V3NiC3 (Cmcm)

The starting structure is that of Mo3CoB3 (Cmcm), with Mo replaced by V, B replaced by C, and Co replaced by Ni.

Method
VASP relaxed the atoms and the lattice in PBE, with PBE PAW potentials (C, V_pv, Ni_pv), a 520 eV cutoff, Gaussian smearing of 0.1 eV and 9×9×3 k-points along the computed cell's own vectors. The spins are collinear and spin–orbit coupling is left out, so no moment has an orbital part. An atom's moment is the part within a sphere round it, so the atoms' moments needn't add up to the cell's.

Computing times, on virtual CPUs of a shared Intel Xeon server
Method | k-points | Work | Runs | Total CPU time
PBE (VASP) | 9×9×3 | 1 cell of 14 atoms, relaxed | 6 | 5 h
A total includes any relaxation, mostly from another method's geometry, and further runs for band edges, spin states, other properties or references, whose cells and meshes can differ.

A machine-learned potential finds that the relaxed structure, once disturbed, distorts and gains about 7 meV per atom or more. The PBE formation energy is against the pure elements, each relaxed by the same method, and has no fitted corrections. In a test on known compounds, such values lay typically 0.05 eV per atom from measured enthalpies, and over 0.18 in one case of ten. It doesn't show whether the crystal is stable against other compounds.

Results
Net spin moment of the 14-atom cell: PBE gives 0.00 μB
Formation energy: PBE gives −0.072 eV/atom
Volume: PBE gives 8.73 Å³ per atom

In PBE the state given has no atom with a moment of 0.1 μB or more, and no gap or one of under 0.1 eV. Its spins started with sizes of 2.5 μB on V and 1.5 μB on Ni. The crystal was first relaxed from a start with parallel spins, and two other patterns of signs were then tried at that geometry. Both ended with much the same moments as the first. An order that wasn't tried may lie lower. The relaxation kept the symmetry of the atoms and their starting spins. Any distortions of under 0.02 Å were then averaged out.

Structure
The crystal is orthorhombic, Cmcm (No. 63), with a = 3.042 Å, b = 7.903 Å, c = 10.171 Å. These and the sites are of the conventional cell, and the computed one has 14 atoms.

Element | Site | Position | Spin moment in PBE (μB)
C | 8f | 0, 0.0946, 0.1133 | 0.00
C | 4c | 0, 0.2105, 1/4 | 0.00
V | 8f | 0, 0.2130, 0.6117 | 0.00
V | 4c | 0, 0.5039, 1/4 | 0.00
Ni | 4b | 0, 1/2, 0 | 0.00